Relaxed structures: Sc4AlN5

Hydrostatic pressure was applied to Sc4AlN5. The atoms and the lattice relaxed at each pressure.

Sc4AlN5 (I4/mmm), at 2.5 GPa, relaxed in PBE (our DFT code):
{"group": "I4/mmm", "cell": {"a": 3.141, "c": 21.997}, "sites": [["Al", "2a", 0, 0, 0], ["N", "2b", 0, 0, 0.5], ["N", "4e", 0, 0, 0.0941], ["N", "4e", 0, 0, 0.3009], ["Sc", "4e", 0, 0, 0.1985], ["Sc", "4e", 0, 0, 0.4042]]}

Sc4AlN5 (I4/mmm), at 2.5 GPa, relaxed in PBEsol (VASP):
{"group": "I4/mmm", "cell": {"a": 3.115, "c": 21.83}, "sites": [["Al", "2a", 0, 0, 0], ["N", "2b", 0, 0, 0.5], ["N", "4e", 0, 0, 0.0943], ["N", "4e", 0, 0, 0.3009], ["Sc", "4e", 0, 0, 0.1986], ["Sc", "4e", 0, 0, 0.4038]]}

Sc4AlN5 (I4/mmm), at 2.5 GPa, relaxed in r2SCAN (our DFT code):
{"group": "I4/mmm", "cell": {"a": 3.131, "c": 21.905}, "sites": [["Al", "2a", 0, 0, 0], ["N", "2b", 0, 0, 0.5], ["N", "4e", 0, 0, 0.0937], ["N", "4e", 0, 0, 0.301], ["Sc", "4e", 0, 0, 0.1985], ["Sc", "4e", 0, 0, 0.4044]]}

Sc4AlN5 (I4/mmm), at 5 GPa, relaxed in PBE (our DFT code):
{"group": "I4/mmm", "cell": {"a": 3.128, "c": 21.916}, "sites": [["Al", "2a", 0, 0, 0], ["N", "2b", 0, 0, 0.5], ["N", "4e", 0, 0, 0.0942], ["N", "4e", 0, 0, 0.3009], ["Sc", "4e", 0, 0, 0.1985], ["Sc", "4e", 0, 0, 0.4041]]}

Sc4AlN5 (I4/mmm), at 5 GPa, relaxed in PBEsol (VASP):
{"group": "I4/mmm", "cell": {"a": 3.103, "c": 21.754}, "sites": [["Al", "2a", 0, 0, 0], ["N", "2b", 0, 0, 0.5], ["N", "4e", 0, 0, 0.0944], ["N", "4e", 0, 0, 0.3009], ["Sc", "4e", 0, 0, 0.1986], ["Sc", "4e", 0, 0, 0.4037]]}

Sc4AlN5 (I4/mmm), at 5 GPa, relaxed in r2SCAN (our DFT code):
{"group": "I4/mmm", "cell": {"a": 3.119, "c": 21.83}, "sites": [["Al", "2a", 0, 0, 0], ["N", "2b", 0, 0, 0.5], ["N", "4e", 0, 0, 0.0938], ["N", "4e", 0, 0, 0.3009], ["Sc", "4e", 0, 0, 0.1984], ["Sc", "4e", 0, 0, 0.4042]]}

Sc4AlN5 (I4/mmm), at 7.5 GPa, relaxed in PBE (our DFT code):
{"group": "I4/mmm", "cell": {"a": 3.117, "c": 21.839}, "sites": [["Al", "2a", 0, 0, 0], ["N", "2b", 0, 0, 0.5], ["N", "4e", 0, 0, 0.0942], ["N", "4e", 0, 0, 0.3009], ["Sc", "4e", 0, 0, 0.1985], ["Sc", "4e", 0, 0, 0.404]]}

Sc4AlN5 (I4/mmm), at 7.5 GPa, relaxed in PBEsol (VASP):
{"group": "I4/mmm", "cell": {"a": 3.092, "c": 21.681}, "sites": [["Al", "2a", 0, 0, 0], ["N", "2b", 0, 0, 0.5], ["N", "4e", 0, 0, 0.0945], ["N", "4e", 0, 0, 0.3008], ["Sc", "4e", 0, 0, 0.1986], ["Sc", "4e", 0, 0, 0.4036]]}

Sc4AlN5 (I4/mmm), at 7.5 GPa, relaxed in r2SCAN (our DFT code):
{"group": "I4/mmm", "cell": {"a": 3.108, "c": 21.758}, "sites": [["Al", "2a", 0, 0, 0], ["N", "2b", 0, 0, 0.5], ["N", "4e", 0, 0, 0.0939], ["N", "4e", 0, 0, 0.3009], ["Sc", "4e", 0, 0, 0.1984], ["Sc", "4e", 0, 0, 0.4042]]}

Sc4AlN5 (I4/mmm), at 10 GPa, relaxed in PBE (our DFT code):
{"group": "I4/mmm", "cell": {"a": 3.106, "c": 21.764}, "sites": [["Al", "2a", 0, 0, 0], ["N", "2b", 0, 0, 0.5], ["N", "4e", 0, 0, 0.0943], ["N", "4e", 0, 0, 0.3009], ["Sc", "4e", 0, 0, 0.1985], ["Sc", "4e", 0, 0, 0.4039]]}

Sc4AlN5 (I4/mmm), at 10 GPa, relaxed in PBEsol (VASP):
{"group": "I4/mmm", "cell": {"a": 3.082, "c": 21.612}, "sites": [["Al", "2a", 0, 0, 0], ["N", "2b", 0, 0, 0.5], ["N", "4e", 0, 0, 0.0945], ["N", "4e", 0, 0, 0.3008], ["Sc", "4e", 0, 0, 0.1986], ["Sc", "4e", 0, 0, 0.4035]]}

Sc4AlN5 (I4/mmm), at 10 GPa, relaxed in r2SCAN (our DFT code):
{"group": "I4/mmm", "cell": {"a": 3.098, "c": 21.689}, "sites": [["Al", "2a", 0, 0, 0], ["N", "2b", 0, 0, 0.5], ["N", "4e", 0, 0, 0.094], ["N", "4e", 0, 0, 0.3009], ["Sc", "4e", 0, 0, 0.1984], ["Sc", "4e", 0, 0, 0.4041]]}
